Relaxed structures: Sc3CoC4

Films of Sc3CoC4 with (100) faces were cut to different thicknesses. Each has the bulk's composition, and bare surfaces. The in-plane lattice was held at the bulk's, and all atoms relaxed.

The (100) surface of Sc3CoC4 (Immm), 3.4 Å film, relaxed in PBEsol (Quantum ESPRESSO):
16
Lattice="11.8202 0 0 0 4.2849 0 0 0 14.7001" pbc="T T F"
Sc 5.91 0 5.609
Sc 3.19 2.142 6.355
Sc 8.63 2.142 6.355
Co 5.91 2.142 6.993
C 4.554 0.696 7.227
C 7.267 0.696 7.227
C 4.554 3.589 7.227
C 7.267 3.589 7.227
C 1.356 1.447 7.473
C 10.464 1.447 7.473
C 1.356 2.838 7.473
C 10.464 2.838 7.473
Co 0 0 7.707
Sc 2.72 0 8.345
Sc 9.1 0 8.345
Sc 0 2.142 9.091

The (100) surface of Sc3CoC4 (Immm), 5.1 Å film, relaxed in PBEsol (Quantum ESPRESSO):
24
Lattice="11.8202 0 0 0 4.2849 0 0 0 16.4003" pbc="T T F"
Co 0 0 6.534
C 1.409 1.466 6.546
C 10.411 1.466 6.546
C 1.409 2.819 6.546
C 10.411 2.819 6.546
Sc 5.91 0 6.601
Sc 3.588 2.142 6.554
Sc 8.232 2.142 6.554
Sc 2.161 0 8.2
Sc 9.659 0 8.2
C 4.443 0.746 8.2
C 7.378 0.746 8.2
Sc 0 2.142 8.2
Co 5.91 2.142 8.2
C 4.443 3.538 8.2
C 7.378 3.538 8.2
Sc 5.91 0 9.799
Sc 3.588 2.142 9.847
Sc 8.232 2.142 9.847
Co 0 0 9.866
C 1.409 1.466 9.855
C 10.411 1.466 9.855
C 1.409 2.819 9.855
C 10.411 2.819 9.855

The (100) surface of Sc3CoC4 (Immm), 6.8 Å film, relaxed in PBEsol (Quantum ESPRESSO):
32
Lattice="11.8202 0 0 0 4.2849 0 0 0 18.1004" pbc="T T F"
Sc 5.91 0 6.41
Sc 3.462 2.142 6.476
Sc 8.358 2.142 6.476
C 1.331 1.465 6.747
C 10.489 1.465 6.747
C 1.331 2.82 6.747
C 10.489 2.82 6.747
Co 0 0 6.785
Co 5.91 2.142 7.869
C 4.418 0.738 7.969
C 7.402 0.738 7.969
C 4.418 3.546 7.969
C 7.402 3.546 7.969
Sc 2.184 0 8.249
Sc 9.636 0 8.249
Sc 0 2.142 8.516
Sc 5.91 0 9.585
Sc 3.726 2.142 9.851
Sc 8.094 2.142 9.851
C 1.492 1.404 10.132
C 10.328 1.404 10.132
C 1.492 2.881 10.132
C 10.328 2.881 10.132
Co 0 0 10.232
Co 5.91 2.142 11.315
C 4.579 0.677 11.353
C 7.241 0.677 11.353
C 4.579 3.607 11.353
C 7.241 3.607 11.353
Sc 2.448 0 11.624
Sc 9.372 0 11.624
Sc 0 2.142 11.691

The (100) surface of Sc3CoC4 (Immm), 8.5 Å film, relaxed in PBEsol (Quantum ESPRESSO):
40
Lattice="11.8202 0 0 0 4.2849 0 0 0 19.8006" pbc="T T F"
Sc 3.575 2.142 6.534
Sc 8.245 2.142 6.534
Co 0 0 6.627
Sc 5.91 0 6.556
C 1.388 1.468 6.599
C 10.433 1.468 6.599
C 1.388 2.817 6.599
C 10.433 2.817 6.599
C 4.458 0.738 8.139
C 7.362 0.738 8.139
Co 5.91 2.142 8.118
C 4.458 3.547 8.139
C 7.362 3.547 8.139
Sc 2.212 0 8.167
Sc 9.608 0 8.167
Sc 0 2.142 8.304
Co 0 0 9.9
Sc 5.91 0 9.9
C 1.494 1.411 9.9
C 10.326 1.411 9.9
Sc 3.698 2.142 9.9
Sc 8.122 2.142 9.9
C 1.494 2.874 9.9
C 10.326 2.874 9.9
Sc 0 2.142 11.497
Sc 2.212 0 11.633
Sc 9.608 0 11.633
C 4.458 0.738 11.662
C 7.362 0.738 11.662
Co 5.91 2.142 11.682
C 4.458 3.547 11.662
C 7.362 3.547 11.662
Co 0 0 13.174
Sc 5.91 0 13.244
C 1.388 1.468 13.201
C 10.433 1.468 13.201
C 1.388 2.817 13.201
C 10.433 2.817 13.201
Sc 3.575 2.142 13.267
Sc 8.245 2.142 13.267
